Relaxed structures: SnGeCS

Hydrostatic pressure was applied to SnGeCS. The atoms and the lattice relaxed at each pressure.

SnGeCS (R3m), unstable to distortion according to a learned potential, relaxed in PBEsol (GPAW):
{"group": "R3m", "cell": {"a": 4.036, "c": 16.073}, "sites": [["C", "3a", 0, 0, 0.1272], ["Ge", "3a", 0, 0, 0.0006], ["S", "3a", 0, 0, 0.6418], ["Sn", "3a", 0, 0, 0.4804]]}

SnGeCS (R3m), at 4 GPa, relaxed in PBEsol (GPAW):
{"group": "R3m", "cell": {"a": 3.985, "c": 15.629}, "sites": [["C", "3a", 0, 0, 0.1287], ["Ge", "3a", 0, 0, 0.9996], ["S", "3a", 0, 0, 0.6423], ["Sn", "3a", 0, 0, 0.4794]]}

SnGeCS (R3m), at 8 GPa, relaxed in PBEsol (GPAW):
{"group": "R3m", "cell": {"a": 3.947, "c": 15.229}, "sites": [["C", "3a", 0, 0, 0.1298], ["Ge", "3a", 0, 0, 0.9981], ["S", "3a", 0, 0, 0.6433], ["Sn", "3a", 0, 0, 0.4788]]}

SnGeCS (R3m), at 16 GPa, relaxed in PBEsol (GPAW):
{"group": "R3m", "cell": {"a": 3.895, "c": 14.478}, "sites": [["C", "3a", 0, 0, 0.8688], ["Ge", "3a", 0, 0, 0.0071], ["S", "3a", 0, 0, 0.3526], ["Sn", "3a", 0, 0, 0.5216]]}
